Relaxed structures: Mg2CdZnO4

In Mg2CdZnO4, one Mg atom in 8 (site 2 of 2) was replaced by In or La. All runs used one cell of 32 atoms, in which the atoms and the lattice relaxed.

Mg2CdZnO4 (Cm), relaxed in PBE:
{"group": "Cm", "cell": {"a": 12.256, "b": 3.367, "c": 5.864, "beta": 118.17}, "sites": [["Cd", "2a", 0.4987, 0, 0.1706], ["Mg", "2a", 0.2449, 0.5, 0.0764], ["Mg", "2a", 0.2585, 0, 0.5921], ["O", "2a", 0.0589, 0.5, 0.8722], ["O", "2a", 0.0757, 0, 0.4325], ["O", "2a", 0.2957, 0, 0.9652], ["O", "2a", 0.3087, 0.5, 0.4693], ["Zn", "2a", 0.4982, 0.5, 0.6611]]}

In substituting for Mg (site 2 of 2) in Mg2CdZnO4 (Cm), 1 in 8, relaxed in PBE:
32
Lattice="0 6.7874 0 2.8145 3.3937 -5.1991 -9.616 3.3937 -5.1195" pbc="T T T"
Cd -7.262 8.484 -9.414
Cd -7.274 11.878 -9.367
O -5.305 8.484 -8.39
O -5.314 11.878 -8.392
Mg -5.279 6.783 -7.301
Mg -5.279 10.185 -7.301
Zn -2.444 5.091 -6.914
Zn -8.587 6.741 -6.86
Zn -2.522 8.484 -6.927
Zn -8.587 10.227 -6.86
O -3.45 6.777 -6.451
O -3.45 10.191 -6.451
O -0.604 5.091 -5.941
O -6.796 6.777 -5.898
O -0.685 8.484 -5.893
O -6.796 10.191 -5.898
Mg -0.598 3.412 -4.786
Mg -0.598 6.769 -4.786
Mg -6.838 8.484 -4.752
Mg -6.808 5.091 -4.734
Cd -3.93 3.378 -4.309
Cd -3.93 6.803 -4.309
O 1.073 3.402 -3.726
O -5.118 5.091 -3.686
O 1.073 6.779 -3.726
O -5.156 8.484 -3.69
O -1.934 3.333 -3.273
O -1.934 6.848 -3.273
Mg -1.876 1.697 -2.098
In -1.864 5.091 -2.093
O -0.04 1.697 -1.276
O 0.081 5.091 -1.223

La substituting for Mg (site 2 of 2) in Mg2CdZnO4 (Cm), 1 in 8, relaxed in PBE:
32
Lattice="0 6.8727 0 2.8283 3.4364 -5.2651 -9.5502 3.4364 -5.123" pbc="T T T"
Cd -7.251 12.027 -9.309
O -5.234 8.591 -8.448
O -5.259 12.027 -8.415
Mg -5.206 6.87 -7.358
Mg -5.206 10.312 -7.358
Zn -2.424 5.155 -7.006
Zn -2.482 8.591 -6.98
Zn -8.453 6.786 -6.846
Zn -8.453 10.396 -6.846
O -3.377 6.866 -6.507
O -3.377 10.316 -6.507
O -0.567 5.155 -6.016
O -6.679 6.831 -5.902
O -0.668 8.591 -5.93
O -6.679 10.351 -5.902
Mg -0.621 3.428 -4.874
Mg -0.621 6.881 -4.874
Mg -6.895 8.591 -4.81
Mg -6.715 5.155 -4.712
Cd -3.973 3.381 -4.394
Cd 2.335 5.155 -4.357
Cd -3.973 6.928 -4.394
O 1.023 3.476 -3.729
O -5.011 5.155 -3.664
O 1.023 6.833 -3.729
O -5.191 8.591 -3.719
O -1.953 3.3 -3.387
O -1.953 7.009 -3.387
Mg -1.882 1.718 -2.178
La -1.709 5.155 -2.127
O -0.059 1.718 -1.296
O 0.344 5.155 -1.031
